Relaxed structures: Ga4Sn

In Ga4Sn, every Sn atom was replaced by Cd or In. Each began in the structure of Ga4Sn, and the atoms and the lattice relaxed within its symmetry.

Ga4Sn (C2/m), relaxed in BLYP (VASP):
{"group": "C2/m", "cell": {"a": 7.972, "b": 4.584, "c": 6.934, "beta": 98.07}, "sites": [["Ga", "4i", 0.1354, 0.5, 0.7094], ["Ga", "4i", 0.1996, 0.5, 0.311], ["Sn", "2a", 0, 0, 0]]}

Ga4Sn (C2/m), relaxed in r2SCAN (our DFT code):
{"group": "C2/m", "cell": {"a": 7.701, "b": 4.254, "c": 6.633, "beta": 102.46}, "sites": [["Ga", "4i", 0.1254, 0.5, 0.7232], ["Ga", "4i", 0.212, 0.5, 0.3455], ["Sn", "2a", 0, 0, 0]]}

Ga4Sn (C2/m), relaxed in OFR2 (VASP):
{"group": "C2/m", "cell": {"a": 7.611, "b": 4.201, "c": 6.581, "beta": 103.42}, "sites": [["Ga", "4i", 0.127, 0.5, 0.7311], ["Ga", "4i", 0.2142, 0.5, 0.352], ["Sn", "2a", 0, 0, 0]]}

Ga4Cd (C2/m), relaxed in BLYP (VASP) (doubtful: it relaxed to a cell whose proportions differ from the given one's by over 8%):
{"group": "C2/m", "cell": {"a": 8.327, "b": 4.39, "c": 6.828, "beta": 103.04}, "sites": [["Cd", "2a", 0, 0, 0], ["Ga", "4i", 0.1272, 0.5, 0.6927], ["Ga", "4i", 0.1905, 0.5, 0.2905]]}

Ga4Cd (C2/m), relaxed in r2SCAN (our DFT code) (doubtful: it relaxed to a cell whose proportions differ from the given one's by over 8%):
{"group": "C2/m", "cell": {"a": 7.843, "b": 4.17, "c": 6.499, "beta": 107.26}, "sites": [["Cd", "2a", 0, 0, 0], ["Ga", "4i", 0.1316, 0.5, 0.7086], ["Ga", "4i", 0.1938, 0.5, 0.3167]]}

Ga4Cd (C2/m), relaxed in OFR2 (VASP) (doubtful: it relaxed to a cell whose proportions differ from the given one's by over 8%):
{"group": "C2/m", "cell": {"a": 7.797, "b": 4.133, "c": 6.318, "beta": 106.94}, "sites": [["Cd", "2a", 0, 0, 0], ["Ga", "4i", 0.1299, 0.5, 0.7142], ["Ga", "4i", 0.1963, 0.5, 0.3156]]}

Ga4In (C2/m), relaxed in BLYP (VASP) (doubtful: it relaxed to a cell whose proportions differ from the given one's by over 8%):
{"group": "C2/m", "cell": {"a": 8.219, "b": 4.404, "c": 7.202, "beta": 100.19}, "sites": [["Ga", "4i", 0.1154, 0.5, 0.6867], ["Ga", "4i", 0.2075, 0.5, 0.3189], ["In", "2a", 0, 0, 0]]}

Ga4In (C2/m), relaxed in r2SCAN (our DFT code):
{"group": "C2/m", "cell": {"a": 7.888, "b": 4.183, "c": 6.561, "beta": 102.37}, "sites": [["Ga", "4i", 0.1178, 0.5, 0.7064], ["Ga", "4i", 0.2083, 0.5, 0.33], ["In", "2a", 0, 0, 0]]}

Ga4In (C2/m), relaxed in OFR2 (VASP):
{"group": "C2/m", "cell": {"a": 7.826, "b": 4.145, "c": 6.432, "beta": 102.58}, "sites": [["Ga", "4i", 0.1171, 0.5, 0.7109], ["Ga", "4i", 0.2097, 0.5, 0.3309], ["In", "2a", 0, 0, 0]]}
